Relaxed structures: HfZrSe4

Hydrostatic pressure was applied to HfZrSe4. The atoms and the lattice relaxed at each pressure.

HfZrSe4 (P-4m2), at 1 GPa, relaxed in PBEsol (VASP):
{"group": "P-4m2", "cell": {"a": 4.557, "c": 6.594}, "sites": [["Hf", "1c", 0.5, 0.5, 0.5], ["Se", "2g", 0, 0.5, 0.2951], ["Se", "2g", 0, 0.5, 0.7918], ["Zr", "1a", 0, 0, 0]]}

HfZrSe4 (P-4m2), at 2 GPa, relaxed in PBEsol (VASP):
{"group": "P-4m2", "cell": {"a": 4.543, "c": 6.566}, "sites": [["Hf", "1c", 0.5, 0.5, 0.5], ["Se", "2g", 0, 0.5, 0.2942], ["Se", "2g", 0, 0.5, 0.7909], ["Zr", "1a", 0, 0, 0]]}

HfZrSe4 (P-4m2), at 3 GPa, relaxed in PBEsol (VASP):
{"group": "P-4m2", "cell": {"a": 4.529, "c": 6.539}, "sites": [["Hf", "1c", 0.5, 0.5, 0.5], ["Se", "2g", 0, 0.5, 0.2934], ["Se", "2g", 0, 0.5, 0.7901], ["Zr", "1a", 0, 0, 0]]}
